Orthorhombic TaMoTe4 from first principles

TaMoTe4 was modelled from WMoS4 (Amm2) by replacing S by Te, then replacing W by Ta.

Method
The geometry is from r2SCAN+rVV10 (VASP, 450 eV cutoff) under symmetry constraints. Single-point runs followed with the hybrid HSE06 (VASP) and LDA (GPAW). Values from rev-vdW-DF2 (VASP) follow a separate relaxation.

Computing times, on virtual CPUs of a shared Intel Xeon server
Method | k-points | One run
r2SCAN+rVV10 (VASP) | 11×7×7 | not given
rev-vdW-DF2 (VASP) | 11×7×7 | not given
LDA (GPAW) | 11×7×7 | 3.8 min on 2 CPUs
revTPSS (VASP) | 11×7×7 | not given
HSE06 (VASP) | 10×6×6 | not given
PBEsol+DMFT (w2dynamics) | 10×6×6 | not given
One run is the wall time to compute the 6-atom cell from scratch, at fixed geometry with those k-points, plus any analysis of its bands, orbitals and charges, which differs between methods. HSE06 (VASP) takes its exact exchange from every second k-point along each axis. DMFT's k-points and times are for primitive cells, which can have fewer atoms, and one run covers its bands and all the iterations of its loop.

HSE06 tends to make a metal's bands too wide and its moments too large, so a GGA is often nearer to measurement. The density of states is a broadened average over interpolated bands, and can be 20% or more from the value at the Fermi level itself.

Structure
The crystal is orthorhombic, Amm2 (No. 38), with a = 3.649 Å, b = 14.019 Å, c = 6.257 Å. Its sites are Te 4d (0, 0.1236, 0.334), 4e (1/2, 0.3675, 0.330); Mo 2b (1/2, 0, 0.511); Ta 2a (0, 0, 0.983).

Stability
At 0 K, BEEF-vdW in the program VASP finds almost no stiffness against one strain.

Properties
Method | Formation energy (eV/atom) | Volume per atom (Å³) | Density of states at E_F (states/eV per atom)
r2SCAN+rVV10 | −0.334 | 26.67 | 0.53
HSE06 | n/a | n/a | 0.36
rev-vdW-DF2 | −0.272 | 26.13 | 0.60
LDA | n/a | n/a | 0.61

It has no band gap in r2SCAN+rVV10, and the states at the Fermi level are mainly Mo d, Ta d and Te p. It has none in HSE06 either. Dynamical mean-field theory (PBEsol+DMFT in w2dynamics; U = 3.2 eV and J = 0.53 eV on Mo d; a static U of 2 eV on Te p) describes the paramagnet at 600 K. Such results depend on U and J, and some true Mott insulators stay metals. The paramagnet is a Fermi liquid. It has a mass enhancement of 1.1 and no large unscreened d moment.